Relaxed structures: KF

One point defect at a time was put into KF: F vacancy; K vacancy. The perfect cell has 32 atoms. Its lattice was held, and the atoms relaxed.

A neutral F vacancy in KF (Fm-3m), 32-atom cell, spin-polarized, relaxed in PBEsol (Quantum ESPRESSO):
{"group": "Im-3m", "cell": {"a": 10.584}, "sites": [["F", "6b", 0, 0, 0.5], ["F", "24h", 0, 0.2511, 0.2511], ["K", "8c", 0.25, 0.25, 0.25], ["K", "12d", 0, 0.25, 0.5], ["K", "12e", 0, 0, 0.2576]]}
